Relaxed structures: CdSnAsSb

The amount of P in CdSnAsSb was varied, by putting it in place of one Sb atom in cells of 32 and 16 atoms. In each cell the atoms and the lattice relaxed.

CdSnAsSb (I212121), relaxed in r2SCAN+D3(BJ):
{"group": "I2_12_12_1", "cell": {"a": 6.279, "b": 6.353, "c": 12.451}, "sites": [["As", "4b", 0.25, 0.0091, 0], ["Cd", "4c", 0, 0.25, 0.6122], ["Sb", "4a", 0.2424, 0.5, 0.75], ["Sn", "4c", 0, 0.25, 0.119]]}

P substituting for Sb in CdSnAsSb (I212121), 12.5% P, relaxed in r2SCAN:
32
Lattice="6.2995 -6.3527 0.0121 6.2995 6.3527 -0.0121 -6.2995 -0.024 12.3787" pbc="T T T"
As 4.753 0.019 0.049
As 11.035 0.131 0.046
As 7.923 3.149 0.024
As 7.82 -3.206 0.066
Cd 6.299 4.779 1.384
Sn 3.141 1.578 1.454
Cd 6.154 -1.723 1.587
Sn 9.506 1.677 1.566
P 4.634 -3.182 3.101
Sb 1.543 -0.004 3.106
Sb 7.843 -0.008 3.083
Sb 4.764 3.17 3.089
Sn 3.206 -1.689 4.624
Cd -0.145 1.711 4.602
Sn 3.141 4.763 4.723
Cd 6.299 1.562 4.794
As 4.736 -0.143 6.144
As -1.547 -0.031 6.141
As 1.521 3.194 6.123
As 1.624 -3.161 6.165
Cd 3.135 1.547 7.486
Cd 3.195 -4.777 7.62
Sn 0.05 -1.573 7.607
Sn 6.298 -1.634 7.682
Sb 4.696 3.159 9.183
Sb -4.674 -0.018 9.284
Sb 1.665 -0.018 9.284
Sb -1.603 3.157 9.373
Sn -0.001 -4.754 10.899
Cd -3.105 -1.612 10.96
Sn 0.05 1.537 10.961
Cd 3.135 -1.583 11.082

P substituting for Sb in CdSnAsSb (I212121), 12.5% P, relaxed in PBEsol:
32
Lattice="6.2572 -6.3072 0.0124 6.2572 6.3072 -0.0124 -6.2572 -0.0245 12.3176" pbc="T T T"
As 10.965 0.112 0.043
As 7.871 3.146 0.021
As 7.763 -3.161 0.069
As 4.725 0.001 0.053
Sn 3.117 1.567 1.449
Cd 6.257 4.744 1.374
Cd 6.105 -1.718 1.582
Sn 9.44 1.663 1.558
P 4.616 -3.16 3.086
Sb 1.511 -0.002 3.094
Sb 7.768 -0.01 3.065
Sb 4.75 3.147 3.073
Sn 3.183 -1.675 4.601
Cd -0.152 1.706 4.576
Sn 3.117 4.728 4.697
Cd 6.257 1.551 4.773
As 1.614 -3.158 6.138
As 4.708 -0.125 6.116
As -1.532 -0.013 6.106
As 1.506 3.149 6.09
Cd 3.113 1.535 7.44
Cd 3.179 -4.744 7.577
Sn 0.053 -1.56 7.574
Sn 6.258 -1.625 7.652
Sb 4.644 3.137 9.133
Sb -4.618 -0.018 9.238
Sb 1.68 -0.018 9.238
Sb -1.614 3.134 9.331
Sn 0.001 -4.719 10.837
Cd -3.078 -1.6 10.912
Sn 0.053 1.523 10.902
Cd 3.113 -1.572 11.037

P substituting for Sb in CdSnAsSb (I212121), 12.5% P, relaxed in r2SCAN+D3(BJ):
32
Lattice="6.2628 -6.3191 0.012 6.2628 6.3191 -0.012 -6.2628 -0.0239 12.305" pbc="T T T"
As 10.972 0.132 0.045
As 7.878 3.134 0.023
As 7.772 -3.188 0.068
As 4.728 0.016 0.05
Sn 3.122 1.569 1.446
Cd 6.262 4.754 1.37
Cd 6.115 -1.717 1.578
Sn 9.449 1.667 1.557
P 4.606 -3.166 3.082
Sb 1.529 -0.003 3.089
Sb 7.791 -0.009 3.063
Sb 4.741 3.154 3.07
Sn 3.186 -1.679 4.595
Cd -0.147 1.705 4.574
Sn 3.122 4.738 4.694
Cd 6.262 1.553 4.771
As 1.616 -3.146 6.13
As 4.709 -0.144 6.107
As -1.535 -0.028 6.102
As 1.509 3.176 6.085
Cd 3.116 1.538 7.431
Cd 3.18 -4.751 7.572
Sn 0.053 -1.562 7.563
Sn 6.261 -1.628 7.641
Sb 4.663 3.143 9.123
Sb -4.641 -0.018 9.229
Sb 1.665 -0.018 9.229
Sb -1.6 3.14 9.322
Sn -0.002 -4.727 10.829
Cd -3.083 -1.604 10.898
Sn 0.053 1.527 10.894
Cd 3.116 -1.574 11.027

P substituting for Sb in CdSnAsSb (I212121), 12.5% P, relaxed in HSEsol:
32
Lattice="6.2171 -6.2632 0.0129 6.2171 6.2632 -0.0129 -6.2171 -0.0255 12.2623" pbc="T T T"
As 4.692 0.017 0.047
As 10.89 0.128 0.045
As 7.82 3.107 0.021
As 7.714 -3.16 0.067
Sn 3.1 1.556 1.442
Cd 6.218 4.712 1.374
Cd 6.077 -1.695 1.576
Sn 9.38 1.652 1.551
P 4.574 -3.138 3.072
Sb 1.525 -0.005 3.076
Sb 7.742 -0.007 3.055
Sb 4.704 3.125 3.059
Sn 3.162 -1.665 4.58
Cd -0.14 1.682 4.555
Cd 6.218 1.538 4.744
Sn 3.1 4.694 4.676
As 1.603 -3.12 6.11
As 4.673 -0.14 6.086
As -1.525 -0.03 6.084
As 1.497 3.147 6.065
Cd 3.091 1.525 7.419
Sn 0.051 -1.551 7.54
Cd 3.153 -4.712 7.556
Sn 6.213 -1.612 7.614
Sb 4.633 3.113 9.094
Sb -4.614 -0.019 9.197
Sb 1.646 -0.019 9.197
Sb -1.584 3.111 9.286
Sn -0.004 -4.689 10.793
Cd -3.064 -1.589 10.851
Sn 0.051 1.513 10.854
Cd 3.091 -1.563 10.975

P substituting for Sb in CdSnAsSb (I212121), 12.5% P, relaxed in HSE06 (doubtful: differences from other cells or methods may come from unequal k-meshes, smearings or other settings):
32
Lattice="6.2825 -6.3349 0.0125 6.2825 6.3349 -0.0125 -6.2825 -0.0246 12.3947" pbc="T T T"
As 4.741 0.027 0.047
As 11.005 0.138 0.046
As 7.902 3.133 0.023
As 7.8 -3.207 0.066
Cd 6.284 4.766 1.395
Sn 3.133 1.573 1.459
Cd 6.143 -1.714 1.595
Sn 9.479 1.673 1.567
P 4.613 -3.174 3.105
Sb 1.551 -0.007 3.109
Sb 7.834 -0.005 3.088
Sb 4.742 3.161 3.092
Sn 3.197 -1.685 4.63
Cd -0.14 1.702 4.603
Sn 3.133 4.75 4.726
Cd 6.284 1.556 4.79
As 1.517 3.194 6.131
As 1.62 -3.146 6.175
As 4.722 -0.15 6.151
As -1.542 -0.039 6.15
Cd 3.124 1.542 7.506
Cd 3.184 -4.768 7.64
Sn 0.05 -1.57 7.62
Sn 6.279 -1.63 7.692
Sb 4.691 3.15 9.197
Sb -4.675 -0.018 9.296
Sb 1.65 -0.018 9.296
Sb -1.591 3.148 9.383
Sn -0.003 -4.742 10.913
Cd -3.099 -1.604 10.964
Sn 0.05 1.533 10.972
Cd 3.124 -1.579 11.086

P substituting for Sb in CdSnAsSb (I212121), 25% P, relaxed in r2SCAN:
16
Lattice="-3.1325 3.128 6.1376 3.1294 -3.1745 6.1595 6.2677 6.3082 -0.025" pbc="T T T"
Sb 1.535 -0.006 3.084
Sb 4.78 3.124 3.061
Cd -0.123 1.716 4.575
Sn 3.165 4.691 4.7
Cd 6.269 1.548 4.815
As 1.558 3.128 6.118
As 4.766 6.273 6.094
As 4.67 -0.101 6.169
As 7.872 3.221 6.152
Cd 3.158 7.846 7.492
Sn 0.015 4.678 7.581
Cd 2.997 1.421 7.659
Sn 6.346 4.804 7.656
P 1.491 -0.014 9.219
Sb 4.685 3.118 9.209
Sn 0.064 1.471 10.751

P substituting for Sb in CdSnAsSb (I212121), 25% P, relaxed in PBEsol:
16
Lattice="-3.1099 3.104 6.1121 3.1069 -3.1513 6.1346 6.2235 6.2619 -0.0255" pbc="T T T"
Sb 4.77 3.097 3.048
Sb 1.501 -0.003 3.074
Cd -0.129 1.712 4.553
Sn 3.141 4.652 4.673
Cd 6.228 1.538 4.804
As 1.546 3.08 6.091
As 7.821 3.179 6.13
As 4.737 6.241 6.059
As 4.638 -0.077 6.152
Cd 3.143 7.781 7.456
Cd 2.97 1.407 7.629
Sn 0.017 4.64 7.553
Sn 6.3 4.767 7.625
P 1.495 -0.011 9.18
Sb 4.629 3.094 9.169
Sn 0.065 1.466 10.707

P substituting for Sb in CdSnAsSb (I212121), 25% P, relaxed in r2SCAN+D3(BJ):
16
Lattice="-3.1139 3.1108 6.1027 3.1109 -3.1573 6.1247 6.2313 6.2746 -0.025" pbc="T T T"
Sb 4.761 3.104 3.043
Sb 1.519 -0.005 3.067
Cd -0.124 1.71 4.548
Sn 3.149 4.664 4.669
Cd 6.234 1.539 4.797
As 4.641 -0.098 6.139
As 1.551 3.107 6.081
As 7.826 3.206 6.12
As 4.742 6.24 6.054
Cd 3.142 7.801 7.442
Sn 0.018 4.651 7.539
Cd 2.978 1.413 7.615
Sn 6.306 4.779 7.615
P 1.482 -0.011 9.167
Sb 4.652 3.101 9.157
Sn 0.062 1.466 10.691

P substituting for Sb in CdSnAsSb (I212121), 25% P, relaxed in HSEsol:
16
Lattice="-3.089 3.0846 6.0772 3.0953 -3.1349 6.106 6.1797 6.215 -0.0224" pbc="T T T"
Sb 4.723 3.074 3.028
Sb 1.523 -0.003 3.056
Cd -0.117 1.685 4.53
Sn 3.128 4.616 4.65
Cd 6.183 1.526 4.773
As 4.701 6.177 6.04
As 4.61 -0.107 6.117
As 1.538 3.078 6.058
As 7.767 3.164 6.107
Cd 3.125 7.738 7.432
Sn 0.021 4.615 7.506
Cd 2.961 1.401 7.591
Sn 6.256 4.726 7.589
P 1.476 -0.021 9.135
Sb 4.624 3.064 9.132
Sn 0.063 1.45 10.649

P substituting for Sb in CdSnAsSb (I212121), 25% P, relaxed in HSE06 (doubtful: differences from other cells or methods may come from unequal k-meshes, smearings or other settings):
16
Lattice="-3.115 3.1168 6.1415 3.1269 -3.1649 6.172 6.2401 6.2799 -0.0183" pbc="T T T"
Sb 1.543 -0.013 3.086
Sb 4.752 3.103 3.062
Cd -0.105 1.705 4.573
Sn 3.165 4.67 4.702
Cd 6.239 1.549 4.821
As 1.56 3.126 6.124
As 4.756 6.234 6.108
As 4.658 -0.117 6.183
As 7.846 3.208 6.176
Cd 3.155 7.811 7.517
Sn 0.02 4.659 7.589
Cd 2.993 1.421 7.679
Sn 6.324 4.78 7.677
P 1.485 -0.018 9.236
Sb 4.685 3.104 9.237
Sn 0.067 1.47 10.765
